Relaxed structures: Ti3NbC2

One point defect at a time was put into Ti3NbC2: Ti vacancy (site 1 of 3); Ti vacancy (site 3 of 3); Nb vacancy. The perfect cell has 24 atoms. Its lattice was held, and the atoms relaxed.

Ti3NbC2 (Imm2), relaxed in PBEsol (VASP):
{"group": "Imm2", "cell": {"a": 6.055, "b": 6.077, "c": 8.579}, "sites": [["C", "4c", 0.248, 0, 0.3764], ["C", "4d", 0, 0.2534, 0.1261], ["Nb", "4c", 0.2476, 0, 0.1263], ["Ti", "4c", 0.2397, 0.5, 0.1194], ["Ti", "4d", 0, 0.2416, 0.3711], ["Ti", "4d", 0, 0.2611, 0.8806]]}

A neutral Ti vacancy (site 1 of 3) in Ti3NbC2 (Imm2), 24-atom cell, relaxed in r2SCAN (VASP):
23
Lattice="-6.1052 0 0 0 -6.1298 0 0 0 8.6579" pbc="T T T"
Ti -4.656 -3.074 1.011
Ti -1.449 -3.074 1.011
C 0 -4.586 1.073
C 0 -1.572 1.134
Nb -4.6 -0.005 1.149
Nb -1.505 -0.005 1.149
Ti 0 -4.595 3.201
Ti 0 -1.453 3.218
C -4.631 -6.114 3.26
C -1.474 -6.114 3.26
Ti -3.053 -4.77 3.275
Ti -4.482 -0.031 5.315
Ti -1.623 -0.031 5.315
C -3.053 -4.603 5.382
Nb -4.52 -3.026 5.425
Nb -1.585 -3.026 5.425
C -3.053 -1.514 5.459
Ti -3.053 -4.526 7.527
Ti 0 -4.536 7.607
C -4.58 -3.066 7.573
C -1.525 -3.066 7.573
Ti -3.053 -1.587 7.608
Ti 0 -1.591 7.648

A neutral Ti vacancy (site 1 of 3) in Ti3NbC2 (Imm2), 24-atom cell, relaxed in PBEsol (VASP):
23
Lattice="-6.055 0 0 0 -6.0775 0 0 0 8.5788" pbc="T T T"
Ti -4.614 -3.043 1.012
Ti -1.441 -3.043 1.012
C 0 -4.546 1.067
C 0 -1.555 1.118
Nb -4.56 -0.006 1.136
Nb -1.495 -0.006 1.136
C -4.582 -6.072 3.232
C -1.473 -6.072 3.232
Ti -3.028 -4.715 3.248
Ti 0 -4.564 3.178
Ti 0 -1.45 3.192
C -3.028 -4.567 5.337
Ti -4.451 -0.027 5.275
Ti -1.604 -0.027 5.275
Nb -4.489 -3.003 5.367
Nb -1.566 -3.003 5.367
C -3.028 -1.503 5.385
Ti -3.028 -4.487 7.46
Ti 0 -4.493 7.541
C -4.541 -3.035 7.505
C -1.514 -3.035 7.505
Ti -3.028 -1.569 7.525
Ti 0 -1.576 7.573

A neutral Ti vacancy (site 3 of 3) in Ti3NbC2 (Imm2), 24-atom cell, relaxed in r2SCAN (VASP):
23
Lattice="-6.1052 0 0 0 -6.1298 0 0 0 8.6579" pbc="T T T"
C 0 -4.576 1.048
Ti -4.637 -3.074 0.986
Ti -1.468 -3.074 0.986
C 0 -1.56 1.103
Nb -4.621 -0.002 1.123
Nb -1.484 -0.002 1.123
Ti -3.053 -4.679 3.234
Ti 0 -4.652 3.202
Ti 0 -1.483 3.213
Ti -3.053 -1.462 3.319
C -4.599 -0.007 3.267
C -1.506 -0.007 3.267
Ti -4.489 -6.105 5.374
Ti -1.616 -6.105 5.374
C -3.053 -4.623 5.378
Nb -4.513 -3.098 5.48
Nb -1.592 -3.098 5.48
C -3.053 -1.496 5.454
Ti -3.053 -1.67 7.542
Ti 0 -4.501 7.592
C -4.62 -3.035 7.582
C -1.485 -3.035 7.582
Ti 0 -1.537 7.644

A neutral Ti vacancy (site 3 of 3) in Ti3NbC2 (Imm2), 24-atom cell, relaxed in PBEsol (VASP):
23
Lattice="-6.055 0 0 0 -6.0775 0 0 0 8.5788" pbc="T T T"
C 0 -4.532 1.045
Ti -4.595 -3.046 0.981
Ti -1.46 -3.046 0.981
Nb -4.578 -6.074 1.102
Nb -1.477 -6.074 1.102
C 0 -1.544 1.085
Ti -3.028 -4.634 3.216
Ti 0 -4.607 3.176
Ti 0 -1.467 3.181
C -4.558 -0.002 3.236
C -1.497 -0.002 3.236
Ti -3.028 -1.447 3.283
Ti -4.458 -6.056 5.331
Ti -1.597 -6.056 5.331
C -3.028 -4.588 5.349
Nb -4.483 -3.069 5.424
Nb -1.572 -3.069 5.424
C -3.028 -1.487 5.396
Ti 0 -4.473 7.526
C -4.571 -3.023 7.515
C -1.484 -3.023 7.515
Ti -3.028 -1.647 7.472
Ti 0 -1.533 7.565

A neutral Nb vacancy in Ti3NbC2 (Imm2), 24-atom cell, relaxed in r2SCAN (VASP):
23
Lattice="-6.1052 0 0 0 -6.1298 0 0 0 8.6579" pbc="T T T"
Ti -1.529 -3.065 1.009
C -0.022 -4.545 1.094
Ti -4.678 -3.065 1.054
C -0.022 -1.585 1.094
Nb -1.412 0 1.09
Ti -6.07 -4.701 3.161
Ti -6.07 -1.428 3.161
C -1.539 0 3.231
Ti -3.088 -4.689 3.271
Ti -3.088 -1.441 3.271
C -4.578 0 3.31
Ti -1.6 0 5.342
C -3.051 -4.612 5.409
Nb -4.557 -3.065 5.445
Nb -1.547 -3.065 5.421
C -3.051 -1.518 5.409
Ti -4.5 0 5.412
Ti -3.046 -4.527 7.531
Ti -3.046 -1.603 7.531
C -4.56 -3.065 7.63
C -1.53 -3.065 7.569
Ti -6.095 -4.541 7.677
Ti -6.095 -1.589 7.677

A neutral Nb vacancy in Ti3NbC2 (Imm2), 24-atom cell, relaxed in PBEsol (VASP):
23
Lattice="-6.055 0 0 0 -6.0775 0 0 0 8.5788" pbc="T T T"
Ti -4.629 -3.039 1.046
Ti -1.506 -3.039 1.01
C -0.01 -4.516 1.084
C -0.01 -1.562 1.084
Nb -1.412 0 1.084
Ti -6.023 -4.655 3.14
Ti -6.023 -1.423 3.14
Ti -3.06 -4.647 3.234
Ti -3.06 -1.431 3.234
C -1.522 0 3.209
C -4.537 0 3.259
Ti -1.586 0 5.3
C -3.031 -4.574 5.357
Nb -4.525 -3.039 5.393
Nb -1.537 -3.039 5.372
C -3.031 -1.503 5.357
Ti -4.472 0 5.353
Ti -3.026 -4.492 7.469
C -1.516 -3.039 7.506
Ti -3.026 -1.586 7.469
Ti -6.046 -4.505 7.604
C -4.528 -3.039 7.556
Ti -6.046 -1.573 7.604
